Relaxed structures: ScSb

A uniaxial stress strained ScSb along [001]. Positive strain is tensile. The atoms and the rest of the lattice relaxed, so that the only stress is the imposed one.

ScSb (Fm-3m), relaxed in LDA (VASP):
{"group": "Fm-3m", "cell": {"a": 5.753}, "sites": [["Sb", "4b", 0, 0, 0.5], ["Sc", "4a", 0, 0, 0]]}

ScSb (Fm-3m), -2% uniaxial strain along [001], relaxed in LDA (VASP):
{"group": "I4/mmm", "cell": {"a": 4.077, "c": 5.638}, "sites": [["Sb", "2b", 0, 0, 0.5], ["Sc", "2a", 0, 0, 0]]}

ScSb (Fm-3m), -1% uniaxial strain along [001], relaxed in LDA (VASP):
{"group": "I4/mmm", "cell": {"a": 4.073, "c": 5.695}, "sites": [["Sb", "2b", 0, 0, 0.5], ["Sc", "2a", 0, 0, 0]]}

ScSb (Fm-3m), +1% uniaxial strain along [001], relaxed in LDA (VASP):
{"group": "I4/mmm", "cell": {"a": 4.063, "c": 5.811}, "sites": [["Sb", "2b", 0, 0, 0.5], ["Sc", "2a", 0, 0, 0]]}

ScSb (Fm-3m), +2% uniaxial strain along [001], relaxed in LDA (VASP):
{"group": "I4/mmm", "cell": {"a": 4.059, "c": 5.868}, "sites": [["Sb", "2b", 0, 0, 0.5], ["Sc", "2a", 0, 0, 0]]}

ScSb (Fm-3m), +2% uniaxial strain along [001], other dimensions held, relaxed in LDA (VASP):
{"group": "I4/mmm", "cell": {"a": 4.068, "c": 5.868}, "sites": [["Sb", "2b", 0, 0, 0.5], ["Sc", "2a", 0, 0, 0]]}
